Computed properties of HfZr3Ta2Nb2Ge4 (C2)

This crystal was modelled from Zr2TaNbGe2 (Immm) by replacing 25% of the Zr by Hf in an ordered pattern.

How was it computed?
Structure relaxed by r2SCAN in a DFT program. Relaxed separately: the hybrid HSE06, PBEsol and the machine-learned potential SevenNet-l3i5.

Computing times, on virtual CPUs of a shared AMD EPYC server
Method | k-points | One run
r2SCAN | 6×6×6 | 4.5 min on 1 CPU
PBEsol | 6×6×6 | 2.2 min on 1 CPU
HSE06 | 6×6×6 | 2.4 min on 12 CPUs
SevenNet-l3i5 | n/a | under 1 s on 1 CPU
One run is the wall time to compute the 12-atom cell from scratch, at fixed geometry with those k-points, plus any analysis of its bands, orbitals and charges, which differs between methods.

HSE06 tends to make a metal's bands too wide and its moments too large, so a GGA is often nearer to measurement. The density of states is a broadened average over interpolated bands, and can be 20% or more from the value at the Fermi level itself.

Where are the atoms?
The crystal is monoclinic (C2). Its primitive cell in fractional coordinates:
a, b, c = 5.464, 5.464, 7.935 Å; α, β, γ = 89.68°, 110.14°, 90.92°
Ge 0.3648 0.5 0.7296
Ge 0.8658 0 0.7316
Ge 0.1347 0 0.2693
Ge 0.6347 0.5 0.2694
Hf 0.1762 0.5 0.3524
Zr 0.6773 0 0.3546
Zr 0.3229 0 0.6459
Zr 0.8228 0.5 0.6457
Nb 0.2501 0.7497 0.0004
Nb 0.7503 0.2503 0.0004
Ta 0.7503 0.7497 0.0004
Ta 0.2501 0.2503 0.0004

What does the calculation predict?
Formation energy (eV/atom): r2SCAN gives −0.729, HSE06 gives −0.776, PBEsol gives −0.716, SevenNet-l3i5 gives −0.639
Volume per atom (Å³): r2SCAN gives 18.53, HSE06 gives 18.44, PBEsol gives 18.09, SevenNet-l3i5 gives 18.71
Bulk modulus (GPa): SevenNet-l3i5 gives 147
Density of states within 0.4 eV of E_F (states/eV per atom): r2SCAN gives 0.47, HSE06 gives 0.39, PBEsol gives 0.50

It has no band gap in r2SCAN, and the states at the Fermi level are mainly Zr d, Ta d and Nb d. It has none in HSE06 either.

What is known of its stability?
At 0 K, r2SCAN finds no imaginary vibration at the zone centre.